Relaxed structures: AgAlS2

The crystal structure of AgAlS2 was changed from I-42d to R3m, P3m1 or R-3m. The composition was held, and the atoms and the lattice relaxed within each structure's symmetry.

AgAlS2 (I-42d), relaxed in SOGGA (VASP):
{"group": "I-42d", "cell": {"a": 5.606, "c": 10.409}, "sites": [["Ag", "4a", 0, 0, 0], ["Al", "4b", 0, 0, 0.5], ["S", "8d", 0.214, 0.75, 0.625]]}

AgAlS2 (R3m), unstable to distortion according to a learned potential, relaxed in r2SCAN (our DFT code):
{"group": "R3m", "cell": {"a": 3.518, "c": 20.667}, "sites": [["Ag", "3a", 0, 0, 0], ["Al", "3a", 0, 0, 0.1563], ["S", "3a", 0, 0, 0.4226], ["S", "3a", 0, 0, 0.8833]]}

AgAlS2 (R3m), unstable to distortion according to a learned potential, relaxed in SOGGA (VASP):
{"group": "R3m", "cell": {"a": 3.483, "c": 20.264}, "sites": [["Ag", "3a", 0, 0, 0.0012], ["Al", "3a", 0, 0, 0.156], ["S", "3a", 0, 0, 0.4208], ["S", "3a", 0, 0, 0.8843]]}

AgAlS2 (R3m), unstable to distortion according to a learned potential, relaxed in WC (GPAW):
{"group": "R3m", "cell": {"a": 3.505, "c": 20.388}, "sites": [["Ag", "3a", 0, 0, 0.0009], ["Al", "3a", 0, 0, 0.1562], ["S", "3a", 0, 0, 0.4212], ["S", "3a", 0, 0, 0.884]]}

AgAlS2 (P3m1), relaxed in r2SCAN (our DFT code):
{"group": "P3m1", "cell": {"a": 3.517, "c": 6.853}, "sites": [["Ag", "1a", 0, 0, 0.9981], ["Al", "1b", "1/3", "2/3", 0.4633], ["S", "1a", 0, 0, 0.6443], ["S", "1c", "2/3", "1/3", 0.2594]]}

AgAlS2 (P3m1), relaxed in SOGGA (VASP):
{"group": "P3m1", "cell": {"a": 3.477, "c": 6.733}, "sites": [["Ag", "1a", 0, 0, 0.001], ["Al", "1b", "1/3", "2/3", 0.4628], ["S", "1a", 0, 0, 0.6477], ["S", "1c", "2/3", "1/3", 0.2536]]}

AgAlS2 (R-3m), relaxed in r2SCAN (our DFT code):
{"group": "R-3m", "cell": {"a": 3.529, "c": 21.862}, "sites": [["Ag", "3a", 0, 0, 0], ["Al", "3b", 0, 0, 0.5], ["S", "6c", 0, 0, 0.108]]}

AgAlS2 (R-3m), relaxed in SOGGA (VASP):
{"group": "R-3m", "cell": {"a": 3.491, "c": 21.63}, "sites": [["Ag", "3a", 0, 0, 0], ["Al", "3b", 0, 0, 0.5], ["S", "6c", 0, 0, 0.1072]]}

AgAlS2 (R-3m), relaxed in WC (GPAW):
{"group": "R-3m", "cell": {"a": 3.513, "c": 21.708}, "sites": [["Ag", "3a", 0, 0, 0], ["Al", "3b", 0, 0, 0.5], ["S", "6c", 0, 0, 0.1075]]}
